Relaxed structures: Ge4S2SeTe

In a sheet of Ge4S2SeTe, every Ge atom was replaced by Cd, Sn or Pb. Each began in the structure of Ge4S2SeTe, and the atoms and the in-plane lattice relaxed within its symmetry.

A sheet of Ge4S2SeTe, relaxed in PBE (VASP):
8
Lattice="0 -8.7198 0 3.9341 0 0 0 0 15.793" pbc="T T F"
Te 1.967 -6.758 6.393
Ge 0 -4.774 6.647
Se 1.967 -2.344 6.72
Ge 0 -0.572 6.795
S 0 -4.548 9.034
Ge 1.967 -7.243 9.123
S 0 -0.127 9.137
Ge 1.967 -2.94 9.194

A sheet of Ge4S2SeTe, relaxed in SCAN (GPAW) (doubtful: it relaxed to a cell whose proportions differ from the given one's by over 8%):
8
Lattice="0 -8.9618 0 3.819 0 0 0 0 15.793" pbc="T T F"
Te 1.909 -6.935 6.467
Ge 0 -4.988 6.566
Se 1.909 -2.332 6.791
Ge 0 -0.6 6.804
S 0 -4.634 8.927
S 0 -0.099 9.12
Ge 1.909 -7.47 9.166
Ge 1.909 -3.06 9.203

A sheet of Cd4S2SeTe, unstable to distortion according to a learned potential, relaxed in PBEsol (GPAW):
8
Lattice="0 -7.6407 0 3.8407 0 0 0 0 15.9992" pbc="T T F"
Te 1.92 -6.075 6.23
Se 1.92 -2.255 6.584
Cd 0 -4.115 7.088
Cd 0 -0.394 7.088
Cd 1.92 -6.075 9.282
Cd 1.92 -2.255 9.366
S 0 -4.175 9.679
S 0 -0.334 9.679

A sheet of Cd4S2SeTe, unstable to distortion according to a learned potential, relaxed in PBE (VASP):
8
Lattice="0 -7.8469 0 3.9214 0 0 0 0 15.9992" pbc="T T F"
Te 1.961 -6.239 6.195
Se 1.961 -2.316 6.582
Cd 0 -4.227 7.066
Cd 0 -0.404 7.066
Cd 1.961 -6.239 9.309
Cd 1.961 -2.316 9.391
S 0 -4.292 9.693
S 0 -0.34 9.693

A sheet of Cd4S2SeTe, unstable to distortion according to a learned potential, relaxed in SCAN (GPAW):
8
Lattice="0 -7.7549 0 3.8704 0 0 0 0 15.9992" pbc="T T F"
Te 1.935 -6.166 6.26
Se 1.935 -2.288 6.629
Cd 0 -4.176 7.048
Cd 0 -0.401 7.048
Cd 1.935 -6.166 9.283
Cd 1.935 -2.288 9.384
S 0 -4.239 9.671
S 0 -0.338 9.671

A sheet of Sn4S2SeTe, relaxed in PBEsol (GPAW):
8
Lattice="0 -8.6536 0 4.1925 0 0 0 0 15.9577" pbc="T T F"
Te 2.096 -6.784 6.574
Sn 0 -4.613 6.766
Sn 0 -0.494 6.844
Se 2.096 -2.439 6.895
S 0 -4.589 9.332
S 0 -0.237 9.387
Sn 2.096 -7.111 9.462
Sn 2.096 -2.814 9.555

A sheet of Sn4S2SeTe, relaxed in PBE (VASP):
8
Lattice="0 -9.0131 0 4.2508 0 0 0 0 15.9577" pbc="T T F"
Te 2.125 -7.029 6.576
Sn 0 -4.841 6.724
Sn 0 -0.544 6.825
Se 2.125 -2.496 6.907
S 0 -4.73 9.319
S 0 -0.195 9.386
Sn 2.125 -7.462 9.494
Sn 2.125 -2.994 9.583

A sheet of Sn4S2SeTe, relaxed in SCAN (GPAW) (doubtful: it relaxed to a cell whose proportions differ from the given one's by over 8%):
8
Lattice="0 -9.2449 0 4.1304 0 0 0 0 15.9577" pbc="T T F"
Sn 0 -5.041 6.648
Te 2.065 -7.162 6.659
Sn 0 -0.61 6.807
Se 2.065 -2.484 7.002
S 0 -4.804 9.217
S 0 -0.153 9.329
Sn 2.065 -7.689 9.534
Sn 2.065 -3.127 9.618

A sheet of Pb4S2SeTe, relaxed in PBEsol (GPAW):
8
Lattice="0 -8.7306 0 4.307 0 0 0 0 16.2518" pbc="T T F"
Te 2.154 -6.885 6.639
Pb 0 -4.643 6.934
Se 2.154 -2.512 6.966
Pb 0 -0.483 6.967
Pb 2.154 -7.111 9.621
S 0 -4.666 9.606
S 0 -0.281 9.626
Pb 2.154 -2.761 9.73

A sheet of Pb4S2SeTe, relaxed in PBE (VASP):
8
Lattice="0 -8.99 0 4.3866 0 0 0 0 16.2518" pbc="T T F"
Te 2.193 -7.075 6.612
Pb 0 -4.788 6.913
Se 2.193 -2.571 6.95
Pb 0 -0.499 6.956
Pb 2.193 -7.371 9.639
S 0 -4.765 9.623
S 0 -0.246 9.646
Pb 2.193 -2.898 9.748

A sheet of Pb4S2SeTe, relaxed in SCAN (GPAW):
8
Lattice="0 -8.9526 0 4.3273 0 0 0 0 16.2518" pbc="T T F"
Te 2.164 -7.018 6.662
Pb 0 -4.799 6.897
Pb 0 -0.525 6.95
Se 2.164 -2.526 6.99
Pb 2.164 -7.356 9.645
S 0 -4.728 9.582
S 0 -0.235 9.609
Pb 2.164 -2.9 9.753

A sheet of Sn4S2SeTe, held on the lattice of Ge4S2SeTe, relaxed in PBEsol (GPAW):
8
Lattice="0 -8.2268 0 3.9101 0 0 0 0 15.793" pbc="T T F"
Sn 0 -4.426 6.226
Sn 0 -0.636 6.192
Te 1.955 -6.679 6.706
Se 1.955 -2.559 7.014
S 0 -4.529 8.875
S 0 -0.44 8.856
Sn 1.955 -6.261 9.538
Sn 1.955 -2.119 9.638

A sheet of Sn4S2SeTe, held on the lattice of Ge4S2SeTe, relaxed in PBE (VASP):
8
Lattice="0 -8.7215 0 3.935 0 0 0 0 15.793" pbc="T T F"
Te 1.968 -7.043 6.323
Sn 0 -0.546 6.336
Sn 0 -4.675 6.602
Se 1.968 -2.687 6.807
S 0 -0.484 8.987
S 0 -4.877 9.193
Sn 1.968 -6.731 9.305
Sn 1.968 -2.267 9.492

A sheet of Sn4S2SeTe, held on the lattice of Ge4S2SeTe, relaxed in SCAN (GPAW) (doubtful: it relaxed to a cell whose proportions differ from the given one's by over 8%):
8
Lattice="0 -8.9662 0 3.8182 0 0 0 0 15.793" pbc="T T F"
Sn 0 -0.514 6.253
Te 1.909 -7.315 6.49
Sn 0 -4.736 6.489
Se 1.909 -2.831 6.936
S 0 -0.569 8.888
S 0 -5.076 9.042
Sn 1.909 -6.852 9.392
Sn 1.909 -2.24 9.555
